Relaxed structures: Ag2TeS

In Ag2TeS, every Ag atom was replaced by Cu or Au. Each began in the structure of Ag2TeS, and the atoms and the lattice relaxed within its symmetry.

Ag2TeS (Cmc21), relaxed in optPBE-vdW (VASP):
{"group": "Cmc2_1", "cell": {"a": 4.592, "b": 10.511, "c": 8.556}, "sites": [["Ag", "4a", 0, 0.111, 0.002], ["Ag", "4a", 0, 0.2769, 0.6919], ["S", "4a", 0, 0.3276, 0.15], ["Te", "4a", 0, 0.4789, 0.9123]]}

Cu2TeS (Cmc21), relaxed in optPBE-vdW (VASP):
{"group": "Cmc2_1", "cell": {"a": 4.119, "b": 10.096, "c": 8.298}, "sites": [["Cu", "4a", 0, 0.1048, 0.0087], ["Cu", "4a", 0, 0.297, 0.6829], ["S", "4a", 0, 0.2999, 0.1501], ["Te", "4a", 0, 0.4735, 0.9144]]}

Cu2TeS (Cmc21), relaxed in r2SCAN (GPAW):
{"group": "Cmc2_1", "cell": {"a": 4.079, "b": 9.997, "c": 8.116}, "sites": [["Cu", "4a", 0, 0.0996, 0.0102], ["Cu", "4a", 0, 0.3041, 0.6764], ["S", "4a", 0, 0.2956, 0.1501], ["Te", "4a", 0, 0.4704, 0.9196]]}

Au2TeS (Cmc21), relaxed in optPBE-vdW (VASP) (doubtful: it relaxed to a cell whose proportions differ from the given one's by over 8%):
{"group": "Cmc2_1", "cell": {"a": 3.895, "b": 12.721, "c": 8.383}, "sites": [["Au", "4a", 0, 0.1025, 0.0384], ["Au", "4a", 0, 0.2619, 0.6209], ["S", "4a", 0, 0.355, 0.1695], ["Te", "4a", 0, 0.4745, 0.9274]]}

Au2TeS (Cmc21), relaxed in r2SCAN (GPAW) (doubtful: it relaxed to a cell whose proportions differ from the given one's by over 8%):
{"group": "Cmc2_1", "cell": {"a": 3.831, "b": 12.663, "c": 8.393}, "sites": [["Au", "4a", 0, 0.1041, 0.0369], ["Au", "4a", 0, 0.2595, 0.6171], ["S", "4a", 0, 0.358, 0.169], ["Te", "4a", 0, 0.4758, 0.9332]]}

Cu2TeS (Cmc21), held on the lattice of Ag2TeS, relaxed in PBEsol (our DFT code):
{"group": "Cmc2_1", "cell": {"a": 4.437, "b": 10.346, "c": 8.222}, "sites": [["Cu", "4a", 0, 0.0549, 0.0211], ["Cu", "4a", 0, 0.3452, 0.6511], ["S", "4a", 0, 0.2478, 0.1384], ["Te", "4a", 0, 0.4411, 0.9455]]}

Cu2TeS (Cmc21), held on the lattice of Ag2TeS, relaxed in optPBE-vdW (VASP):
{"group": "Cmc2_1", "cell": {"a": 4.592, "b": 10.508, "c": 8.556}, "sites": [["Cu", "4a", 0, 0.0628, 0.0111], ["Cu", "4a", 0, 0.3222, 0.6713], ["S", "4a", 0, 0.2557, 0.1341], ["Te", "4a", 0, 0.4467, 0.9397]]}

Cu2TeS (Cmc21), held on the lattice of Ag2TeS, relaxed in r2SCAN (GPAW):
{"group": "Cmc2_1", "cell": {"a": 4.548, "b": 10.383, "c": 8.419}, "sites": [["Cu", "4a", 0, 0.05, 0.0178], ["Cu", "4a", 0, 0.3493, 0.6554], ["S", "4a", 0, 0.2445, 0.1335], ["Te", "4a", 0, 0.4379, 0.9495]]}
